Crystal record: In2SiO (I-42d)

In2SiO was derived from Al2CO (I-42d) by replacing Al by In, then replacing C by Si.

Method
We optimised the atoms and lattice with plane-wave r2SCAN, keeping the symmetry. For comparison we relaxed it with the hybrid HSE06, PBEsol and the machine-learned potential MACE-MPA-0.

Computing times, on virtual CPUs of a shared AMD EPYC server
Method | k-points | One run
r2SCAN | 11×11×11 | 2.4 min on 1 CPU
PBEsol | 11×11×11 | 87 s on 1 CPU
HSE06 | 9×9×9 | 50 s on 16 CPUs
HISS | 9×9×9 | 51 s on 16 CPUs
MACE-MPA-0 | n/a | under 1 s on 1 CPU
One run is the wall time to compute the 8-atom cell from scratch, at fixed geometry with those k-points, plus any analysis of its bands, orbitals and charges, which differs between methods.

HSE06 tends to make a metal's bands too wide and its moments too large, so a GGA is often nearer to measurement. The density of states is a broadened average over interpolated bands, and can be 20% or more from the value at the Fermi level itself.

Structure
The crystal is tetragonal (I-42d). Its primitive cell in extended XYZ format, in Å:
8
Lattice="-2.7205 2.7205 5.739 2.7205 -2.7205 5.739 2.7205 2.7205 -5.739" pbc="T T T"
Si 0 2.721 2.869
Si 0 0 0
O 2.721 0 2.869
O 0 0 5.739
In 1.36 1.089 4.304
In 3.809 1.36 1.435
In 1.36 1.632 -1.435
In -1.089 1.36 7.174

Properties
Property | r2SCAN | HSE06 | PBEsol | MACE-MPA-0
Formation energy (eV/atom) | −0.480 | −0.358 | −0.381 | −0.443
Volume per atom (Å³) | 21.24 | 21.19 | 21.04 | 21.54
Bulk modulus (GPa) | n/a | 75 | 73 | n/a
Density of states at E_F (states/eV per atom) | 0.08 | 0.06 | 0.10 | n/a
Shear modulus (GPa) | n/a | 23 | 19 | n/a
Highest phonon at Γ (cm⁻¹) | 363 | 366 | 356 | 311

It has no band gap in r2SCAN, and the states at the Fermi level are mainly Si p and In p. It has none in HSE06 or HISS either.

Stability
At 0 K, r2SCAN finds no imaginary vibration at the zone centre, though MACE-MPA-0 finds it unstable, with imaginary vibration at the zone centre (down to 26i cm⁻¹).